Relaxed structures: In3NPSb

Films of In3NPSb with (11-20) faces were cut to different thicknesses. Each has the bulk's composition, and bare surfaces. Indices refer to the conventional cell of the ordered crystal (P3m1). The in-plane lattice was held at the bulk's, and all atoms relaxed.

In3NPSb (P3m1), relaxed in PBEsol (VASP):
{"group": "P3m1", "cell": {"a": 4.034, "c": 10.408}, "sites": [["In", "1a", 0, 0, 0.9419], ["In", "1b", "1/3", "2/3", 0.3552], ["In", "1c", "2/3", "1/3", 0.6905], ["N", "1a", 0, 0, 0.7374], ["P", "1c", "2/3", "1/3", 0.4419], ["Sb", "1b", "1/3", "2/3", 0.0831]]}

The (11-20) surface of In3NPSb (P3m1), 4.0 Å film, relaxed in PBEsol (VASP):
12
Lattice="10.4076 0 0 0 6.9872 0 0 0 15.0188" pbc="T T F"
Sb 9.462 1.519 5.786
P 5.813 5.828 6.26
In 6.987 0.945 7.063
N 2.453 3.713 7.231
In 3.516 5.501 7.285
In 0.389 3.456 7.358
In 3.516 2.007 7.734
In 0.389 6.949 7.661
N 2.453 0.22 7.787
In 6.987 4.439 7.955
P 5.813 2.334 8.759
Sb 9.462 5.012 9.233

The (11-20) surface of In3NPSb (P3m1), 6.1 Å film, relaxed in PBEsol (VASP):
18
Lattice="10.4076 0 0 0 6.9872 0 0 0 17.0376" pbc="T T F"
Sb 9.766 0.979 5.904
P 5.764 5.761 6.209
In 7.012 0.914 6.747
In 0.504 3.409 6.654
N 2.554 3.717 6.877
In 3.353 5.672 6.996
N 2.585 0.171 8.519
In 0.376 0.323 8.519
In 3.227 2.4 8.519
P 5.86 2.378 8.519
In 6.527 4.855 8.519
Sb 9.382 4.866 8.519
In 3.353 5.672 10.042
N 2.554 3.717 10.16
In 7.012 0.914 10.29
In 0.504 3.409 10.383
P 5.764 5.761 10.828
Sb 9.766 0.979 11.133

The (11-20) surface of In3NPSb (P3m1), 8.1 Å film, relaxed in PBEsol (VASP):
24
Lattice="10.4076 0 0 0 6.9872 0 0 0 19.0564" pbc="T T F"
Sb 9.717 1.042 5.701
P 5.796 5.735 6.222
In 0.506 3.341 6.73
In 7.036 0.882 6.815
N 2.524 3.739 7.101
In 3.465 5.637 7.228
In 0.427 0.209 8.212
In 6.677 4.731 8.398
P 5.809 2.341 8.503
N 2.592 0.132 8.568
In 3.192 2.353 8.568
Sb 9.499 4.793 8.593
Sb 9.499 1.299 10.464
N 2.592 3.626 10.488
In 3.192 5.847 10.488
P 5.809 5.835 10.553
In 6.677 1.237 10.658
In 0.427 3.703 10.845
In 3.465 2.143 11.829
N 2.524 0.246 11.956
In 7.036 4.376 12.241
In 0.506 6.835 12.327
P 5.796 2.241 12.834
Sb 9.717 4.535 13.355
